Relaxed structures: BeSe

In BeSe, one Se atom in 27 was replaced by C, Si or Sn. All runs used one cell of 54 atoms, in which the atoms and the lattice relaxed.

BeSe (F-43m), relaxed in r2SCAN+rVV10:
{"group": "F-43m", "cell": {"a": 5.148}, "sites": [["Be", "4a", 0, 0, 0], ["Se", "4d", 0.25, 0.25, 0.75]]}

BeSe (F-43m), relaxed in HISS:
{"group": "F-43m", "cell": {"a": 5.137}, "sites": [["Be", "4a", 0, 0, 0], ["Se", "4d", 0.25, 0.25, 0.75]]}

C substituting for Se in BeSe (F-43m), 1 in 27, spin-polarized, relaxed in r2SCAN:
{"group": "F-43m", "cell": {"a": 15.377}, "sites": [["Be", "4a", 0, 0, 0], ["Be", "16e", 0.1668, 0.1668, 0.3332], ["Be", "16e", 0.1828, 0.1828, 0.6828], ["Be", "24f", 0, 0, 0.3329], ["Be", "48h", 0.0012, 0.1665, 0.8335], ["C", "4d", 0.25, 0.25, 0.75], ["Se", "16e", 0.0832, 0.0832, 0.0832], ["Se", "16e", 0.0834, 0.0834, 0.4166], ["Se", "24g", 0.083, 0.25, 0.25], ["Se", "48h", 0.0855, 0.0855, 0.7499]]}

C substituting for Se in BeSe (F-43m), 1 in 27, spin-polarized, relaxed in PBEsol (doubtful):
{"group": "F-43m", "cell": {"a": 15.272}, "sites": [["Be", "4a", 0, 0, 0], ["Be", "16e", 0.1668, 0.1668, 0.3332], ["Be", "16e", 0.1834, 0.1834, 0.6834], ["Be", "24f", 0, 0, 0.3324], ["Be", "48h", 0.0013, 0.1664, 0.8336], ["C", "4d", 0.25, 0.25, 0.75], ["Se", "16e", 0.0833, 0.0833, 0.0833], ["Se", "16e", 0.0833, 0.0833, 0.4167], ["Se", "24g", 0.083, 0.25, 0.25], ["Se", "48h", 0.0857, 0.0857, 0.7495]]}

C substituting for Se in BeSe (F-43m), 1 in 27, spin-polarized, relaxed in r2SCAN+rVV10:
{"group": "F-43m", "cell": {"a": 15.333}, "sites": [["Be", "4a", 0, 0, 0], ["Be", "16e", 0.1668, 0.1668, 0.3332], ["Be", "16e", 0.1826, 0.1826, 0.6826], ["Be", "24f", 0, 0, 0.3328], ["Be", "48h", 0.0012, 0.1665, 0.8335], ["C", "4d", 0.25, 0.25, 0.75], ["Se", "16e", 0.0833, 0.0833, 0.0833], ["Se", "16e", 0.0834, 0.0834, 0.4166], ["Se", "24g", 0.083, 0.25, 0.25], ["Se", "48h", 0.0855, 0.0855, 0.7498]]}

Si substituting for Se in BeSe (F-43m), 1 in 27, spin-polarized, relaxed in r2SCAN:
{"group": "F-43m", "cell": {"a": 15.498}, "sites": [["Be", "4a", 0, 0, 0], ["Be", "16e", 0.1646, 0.1646, 0.6646], ["Be", "16e", 0.1667, 0.1667, 0.3333], ["Be", "24f", 0, 0, 0.3334], ["Be", "48h", 0.0001, 0.1667, 0.1667], ["Se", "16e", 0.0833, 0.0833, 0.0833], ["Se", "16e", 0.0834, 0.0834, 0.4166], ["Se", "24g", 0.0834, 0.25, 0.25], ["Se", "48h", 0.0831, 0.0831, 0.7503], ["Si", "4d", 0.25, 0.25, 0.75]]}

Si substituting for Se in BeSe (F-43m), 1 in 27, spin-polarized, relaxed in PBEsol:
{"group": "F-43m", "cell": {"a": 15.396}, "sites": [["Be", "4a", 0, 0, 0], ["Be", "16e", 0.1647, 0.1647, 0.6647], ["Be", "16e", 0.1667, 0.1667, 0.3333], ["Be", "24f", 0, 0, 0.3334], ["Be", "48h", 0.0001, 0.1667, 0.1667], ["Se", "16e", 0.0833, 0.0833, 0.0833], ["Se", "16e", 0.0834, 0.0834, 0.4166], ["Se", "24g", 0.0834, 0.25, 0.25], ["Se", "48h", 0.0832, 0.0832, 0.7503], ["Si", "4d", 0.25, 0.25, 0.75]]}

Si substituting for Se in BeSe (F-43m), 1 in 27, spin-polarized, relaxed in r2SCAN+rVV10:
{"group": "F-43m", "cell": {"a": 15.455}, "sites": [["Be", "4a", 0, 0, 0], ["Be", "16e", 0.1646, 0.1646, 0.6646], ["Be", "16e", 0.1667, 0.1667, 0.3333], ["Be", "24f", 0, 0, 0.3334], ["Be", "48h", 0.0001, 0.1667, 0.1667], ["Se", "16e", 0.0833, 0.0833, 0.0833], ["Se", "16e", 0.0834, 0.0834, 0.4166], ["Se", "24g", 0.0834, 0.25, 0.25], ["Se", "48h", 0.0831, 0.0831, 0.7503], ["Si", "4d", 0.25, 0.25, 0.75]]}

Si substituting for Se in BeSe (F-43m), 1 in 27, spin-polarized, relaxed in HISS:
{"group": "F-43m", "cell": {"a": 15.426}, "sites": [["Be", "4a", 0, 0, 0], ["Be", "16e", 0.1639, 0.1639, 0.6639], ["Be", "16e", 0.1667, 0.1667, 0.3333], ["Be", "24f", 0, 0, 0.3334], ["Be", "48h", 0.0001, 0.1667, 0.1667], ["Se", "16e", 0.0833, 0.0833, 0.0833], ["Se", "16e", 0.0834, 0.0834, 0.4166], ["Se", "24g", 0.0834, 0.25, 0.25], ["Se", "48h", 0.0831, 0.0831, 0.7503], ["Si", "4d", 0.25, 0.25, 0.75]]}

Si substituting for Se in BeSe (F-43m), 1 in 27, spin-polarized, relaxed in HSE06:
{"group": "F-43m", "cell": {"a": 15.451}, "sites": [["Be", "4a", 0, 0, 0], ["Be", "16e", 0.1643, 0.1643, 0.6643], ["Be", "16e", 0.1667, 0.1667, 0.3333], ["Be", "24f", 0, 0, 0.3334], ["Be", "48h", 0.0001, 0.1667, 0.1667], ["Se", "16e", 0.0833, 0.0833, 0.0833], ["Se", "16e", 0.0834, 0.0834, 0.4166], ["Se", "24g", 0.0834, 0.25, 0.25], ["Se", "48h", 0.0831, 0.0831, 0.7503], ["Si", "4d", 0.25, 0.25, 0.75]]}

Sn substituting for Se in BeSe (F-43m), 1 in 27, spin-polarized, relaxed in r2SCAN:
{"group": "F-43m", "cell": {"a": 15.551}, "sites": [["Be", "4a", 0, 0, 0], ["Be", "16e", 0.1596, 0.1596, 0.6596], ["Be", "16e", 0.1666, 0.1666, 0.3334], ["Be", "24f", 0, 0, 0.3333], ["Be", "48h", 0.0003, 0.1668, 0.1668], ["Se", "16e", 0.0833, 0.0833, 0.4167], ["Se", "16e", 0.0834, 0.0834, 0.0834], ["Se", "24g", 0.0835, 0.25, 0.25], ["Se", "48h", 0.0821, 0.0821, 0.7502], ["Sn", "4d", 0.25, 0.25, 0.75]]}

Sn substituting for Se in BeSe (F-43m), 1 in 27, spin-polarized, relaxed in PBEsol:
{"group": "F-43m", "cell": {"a": 15.446}, "sites": [["Be", "4a", 0, 0, 0], ["Be", "16e", 0.1596, 0.1596, 0.6596], ["Be", "16e", 0.1666, 0.1666, 0.3334], ["Be", "24f", 0, 0, 0.3334], ["Be", "48h", 0.0003, 0.1668, 0.1668], ["Se", "16e", 0.0833, 0.0833, 0.4167], ["Se", "16e", 0.0834, 0.0834, 0.0834], ["Se", "24g", 0.0835, 0.25, 0.25], ["Se", "48h", 0.0822, 0.0822, 0.7504], ["Sn", "4d", 0.25, 0.25, 0.75]]}

Sn substituting for Se in BeSe (F-43m), 1 in 27, spin-polarized, relaxed in r2SCAN+rVV10:
{"group": "F-43m", "cell": {"a": 15.507}, "sites": [["Be", "4a", 0, 0, 0], ["Be", "16e", 0.1596, 0.1596, 0.6596], ["Be", "16e", 0.1666, 0.1666, 0.3334], ["Be", "24f", 0, 0, 0.3333], ["Be", "48h", 0.0003, 0.1668, 0.1668], ["Se", "16e", 0.0833, 0.0833, 0.4167], ["Se", "16e", 0.0834, 0.0834, 0.0834], ["Se", "24g", 0.0834, 0.25, 0.25], ["Se", "48h", 0.0821, 0.0821, 0.7503], ["Sn", "4d", 0.25, 0.25, 0.75]]}

Sn substituting for Se in BeSe (F-43m), 1 in 27, spin-polarized, relaxed in HISS:
{"group": "F-43m", "cell": {"a": 15.478}, "sites": [["Be", "4a", 0, 0, 0], ["Be", "16e", 0.1593, 0.1593, 0.6593], ["Be", "16e", 0.1666, 0.1666, 0.3334], ["Be", "24f", 0, 0, 0.3333], ["Be", "48h", 0.0003, 0.1669, 0.1669], ["Se", "16e", 0.0833, 0.0833, 0.4167], ["Se", "16e", 0.0834, 0.0834, 0.0834], ["Se", "24g", 0.0835, 0.25, 0.25], ["Se", "48h", 0.0821, 0.0821, 0.7502], ["Sn", "4d", 0.25, 0.25, 0.75]]}

Sn substituting for Se in BeSe (F-43m), 1 in 27, spin-polarized, relaxed in HSE06:
{"group": "F-43m", "cell": {"a": 15.504}, "sites": [["Be", "4a", 0, 0, 0], ["Be", "16e", 0.1594, 0.1594, 0.6594], ["Be", "16e", 0.1666, 0.1666, 0.3334], ["Be", "24f", 0, 0, 0.3333], ["Be", "48h", 0.0003, 0.1669, 0.1669], ["Se", "16e", 0.0833, 0.0833, 0.4167], ["Se", "16e", 0.0834, 0.0834, 0.0834], ["Se", "24g", 0.0835, 0.25, 0.25], ["Se", "48h", 0.0821, 0.0821, 0.7503], ["Sn", "4d", 0.25, 0.25, 0.75]]}
